Relaxed structures: PbHgS2

In PbHgS2, every Pb atom was replaced by Mg, Cd or Sn. Each began in the structure of PbHgS2, and the atoms and the lattice relaxed within its symmetry.

MgHgS2 (R3m), unstable to distortion according to a learned potential, relaxed in rev-vdW-DF2 (VASP):
{"group": "R3m", "cell": {"a": 3.816, "c": 20.967}, "sites": [["Hg", "3a", 0, 0, 0.1128], ["Mg", "3a", 0, 0, 0.9523], ["S", "3a", 0, 0, 0.2284], ["S", "3a", 0, 0, 0.3725]]}

MgHgS2 (R3m), unstable to distortion according to a learned potential, relaxed in r2SCAN+rVV10 (VASP):
{"group": "R3m", "cell": {"a": 3.792, "c": 20.892}, "sites": [["Hg", "3a", 0, 0, 0.1129], ["Mg", "3a", 0, 0, 0.9522], ["S", "3a", 0, 0, 0.2278], ["S", "3a", 0, 0, 0.3731]]}

CdHgS2 (R3m), unstable to distortion according to a learned potential, relaxed in rev-vdW-DF2 (VASP):
{"group": "R3m", "cell": {"a": 3.987, "c": 21.027}, "sites": [["Cd", "3a", 0, 0, 0.9491], ["Hg", "3a", 0, 0, 0.1091], ["S", "3a", 0, 0, 0.2268], ["S", "3a", 0, 0, 0.3811]]}

CdHgS2 (R3m), unstable to distortion according to a learned potential, relaxed in r2SCAN+rVV10 (VASP):
{"group": "R3m", "cell": {"a": 3.945, "c": 20.996}, "sites": [["Cd", "3a", 0, 0, 0.9499], ["Hg", "3a", 0, 0, 0.1097], ["S", "3a", 0, 0, 0.226], ["S", "3a", 0, 0, 0.3804]]}

SnHgS2 (R3m), relaxed in rev-vdW-DF2 (VASP):
{"group": "R3m", "cell": {"a": 4.011, "c": 22.606}, "sites": [["Hg", "3a", 0, 0, 0.1075], ["S", "3a", 0, 0, 0.2198], ["S", "3a", 0, 0, 0.3874], ["Sn", "3a", 0, 0, 0.9513]]}

SnHgS2 (R3m), relaxed in r2SCAN+rVV10 (VASP):
{"group": "R3m", "cell": {"a": 3.983, "c": 22.58}, "sites": [["Hg", "3a", 0, 0, 0.8928], ["S", "3a", 0, 0, 0.611], ["S", "3a", 0, 0, 0.7805], ["Sn", "3a", 0, 0, 0.0497]]}

SnHgS2 (R3m), held on the lattice of PbHgS2, relaxed in rev-vdW-DF2 (VASP):
{"group": "R3m", "cell": {"a": 4.089, "c": 22.564}, "sites": [["Hg", "3a", 0, 0, 0.894], ["S", "3a", 0, 0, 0.61], ["S", "3a", 0, 0, 0.7797], ["Sn", "3a", 0, 0, 0.0503]]}

SnHgS2 (R3m), held on the lattice of PbHgS2, relaxed in r2SCAN+rVV10 (VASP):
{"group": "R3m", "cell": {"a": 4.057, "c": 22.461}, "sites": [["Hg", "3a", 0, 0, 0.8944], ["S", "3a", 0, 0, 0.6085], ["S", "3a", 0, 0, 0.78], ["Sn", "3a", 0, 0, 0.051]]}
